Relaxed structures: NbCo2Sn

In NbCo2Sn, every Sn atom was replaced by Si, Ge, Sb or Pb. Each began in the structure of NbCo2Sn, and the atoms and the lattice relaxed within its symmetry.

NbCo2Sn (Fm-3m), spin-polarized, unstable to distortion according to a learned potential, relaxed in r2SCAN (VASP):
{"group": "Fm-3m", "cell": {"a": 6.161}, "sites": [["Co", "8c", 0.25, 0.25, 0.25], ["Nb", "4a", 0, 0, 0], ["Sn", "4b", 0, 0, 0.5]]}

NbCo2Sn (Fm-3m), spin-polarized, unstable to distortion according to a learned potential, relaxed in PBEsol (VASP):
{"group": "Fm-3m", "cell": {"a": 6.086}, "sites": [["Co", "8c", 0.25, 0.25, 0.25], ["Nb", "4a", 0, 0, 0], ["Sn", "4b", 0, 0, 0.5]]}

NbCo2Sn (Fm-3m), spin-polarized, unstable to distortion according to a learned potential, relaxed in LDA (GPAW):
{"group": "Fm-3m", "cell": {"a": 6.026}, "sites": [["Co", "8c", 0.25, 0.25, 0.25], ["Nb", "4a", 0, 0, 0], ["Sn", "4b", 0, 0, 0.5]]}

NbCo2Sn (Fm-3m), spin-polarized, unstable to distortion according to a learned potential, relaxed in SCAN (VASP):
{"group": "Fm-3m", "cell": {"a": 6.164}, "sites": [["Co", "8c", 0.25, 0.25, 0.25], ["Nb", "4a", 0, 0, 0], ["Sn", "4b", 0, 0, 0.5]]}

NbCo2Si (Fm-3m), spin-polarized, unstable to distortion according to a learned potential, relaxed in PBEsol (VASP):
{"group": "Fm-3m", "cell": {"a": 5.802}, "sites": [["Co", "8c", 0.25, 0.25, 0.25], ["Nb", "4a", 0, 0, 0], ["Si", "4b", 0, 0, 0.5]]}

NbCo2Si (Fm-3m), spin-polarized, unstable to distortion according to a learned potential, relaxed in LDA (GPAW):
{"group": "Fm-3m", "cell": {"a": 5.757}, "sites": [["Co", "8c", 0.25, 0.25, 0.25], ["Nb", "4a", 0, 0, 0], ["Si", "4b", 0, 0, 0.5]]}

NbCo2Si (Fm-3m), spin-polarized, unstable to distortion according to a learned potential, relaxed in SCAN (VASP):
{"group": "Fm-3m", "cell": {"a": 5.863}, "sites": [["Co", "8c", 0.25, 0.25, 0.25], ["Nb", "4a", 0, 0, 0], ["Si", "4b", 0, 0, 0.5]]}

NbCo2Ge (Fm-3m), spin-polarized, unstable to distortion according to a learned potential, relaxed in PBEsol (VASP):
{"group": "Fm-3m", "cell": {"a": 5.874}, "sites": [["Co", "8c", 0.25, 0.25, 0.25], ["Ge", "4b", 0, 0, 0.5], ["Nb", "4a", 0, 0, 0]]}

NbCo2Ge (Fm-3m), spin-polarized, unstable to distortion according to a learned potential, relaxed in LDA (GPAW):
{"group": "Fm-3m", "cell": {"a": 5.825}, "sites": [["Co", "8c", 0.25, 0.25, 0.25], ["Ge", "4b", 0, 0, 0.5], ["Nb", "4a", 0, 0, 0]]}

NbCo2Ge (Fm-3m), spin-polarized, unstable to distortion according to a learned potential, relaxed in SCAN (VASP):
{"group": "Fm-3m", "cell": {"a": 5.942}, "sites": [["Co", "8c", 0.25, 0.25, 0.25], ["Ge", "4b", 0, 0, 0.5], ["Nb", "4a", 0, 0, 0]]}

NbCo2Sb (Fm-3m), spin-polarized, unstable to distortion according to a learned potential, relaxed in PBEsol (VASP):
{"group": "Fm-3m", "cell": {"a": 6.076}, "sites": [["Co", "8c", 0.25, 0.25, 0.25], ["Nb", "4a", 0, 0, 0], ["Sb", "4b", 0, 0, 0.5]]}

NbCo2Sb (Fm-3m), spin-polarized, unstable to distortion according to a learned potential, relaxed in LDA (GPAW):
{"group": "Fm-3m", "cell": {"a": 6.019}, "sites": [["Co", "8c", 0.25, 0.25, 0.25], ["Nb", "4a", 0, 0, 0], ["Sb", "4b", 0, 0, 0.5]]}

NbCo2Sb (Fm-3m), spin-polarized, unstable to distortion according to a learned potential, relaxed in SCAN (VASP):
{"group": "Fm-3m", "cell": {"a": 6.177}, "sites": [["Co", "8c", 0.25, 0.25, 0.25], ["Nb", "4a", 0, 0, 0], ["Sb", "4b", 0, 0, 0.5]]}

NbCo2Pb (Fm-3m), spin-polarized, unstable to distortion according to a learned potential, relaxed in PBEsol (VASP):
{"group": "Fm-3m", "cell": {"a": 6.169}, "sites": [["Co", "8c", 0.25, 0.25, 0.25], ["Nb", "4a", 0, 0, 0], ["Pb", "4b", 0, 0, 0.5]]}

NbCo2Pb (Fm-3m), spin-polarized, unstable to distortion according to a learned potential, relaxed in LDA (GPAW):
{"group": "Fm-3m", "cell": {"a": 6.106}, "sites": [["Co", "8c", 0.25, 0.25, 0.25], ["Nb", "4a", 0, 0, 0], ["Pb", "4b", 0, 0, 0.5]]}

NbCo2Pb (Fm-3m), spin-polarized, unstable to distortion according to a learned potential, relaxed in SCAN (VASP):
{"group": "Fm-3m", "cell": {"a": 6.252}, "sites": [["Co", "8c", 0.25, 0.25, 0.25], ["Nb", "4a", 0, 0, 0], ["Pb", "4b", 0, 0, 0.5]]}

NbCo2Pb (Fm-3m), held on the lattice of NbCo2Sn, spin-polarized, relaxed in r2SCAN (VASP):
{"group": "Fm-3m", "cell": {"a": 6.161}, "sites": [["Co", "8c", 0.25, 0.25, 0.25], ["Nb", "4a", 0, 0, 0], ["Pb", "4b", 0, 0, 0.5]]}

NbCo2Pb (Fm-3m), held on the lattice of NbCo2Sn, spin-polarized, relaxed in PBEsol (VASP):
{"group": "Fm-3m", "cell": {"a": 6.085}, "sites": [["Co", "8c", 0.25, 0.25, 0.25], ["Nb", "4a", 0, 0, 0], ["Pb", "4b", 0, 0, 0.5]]}

NbCo2Pb (Fm-3m), held on the lattice of NbCo2Sn, spin-polarized, relaxed in LDA (GPAW):
{"group": "Fm-3m", "cell": {"a": 6.026}, "sites": [["Co", "8c", 0.25, 0.25, 0.25], ["Nb", "4a", 0, 0, 0], ["Pb", "4b", 0, 0, 0.5]]}

NbCo2Pb (Fm-3m), held on the lattice of NbCo2Sn, spin-polarized, relaxed in SCAN (VASP):
{"group": "Fm-3m", "cell": {"a": 6.164}, "sites": [["Co", "8c", 0.25, 0.25, 0.25], ["Nb", "4a", 0, 0, 0], ["Pb", "4b", 0, 0, 0.5]]}
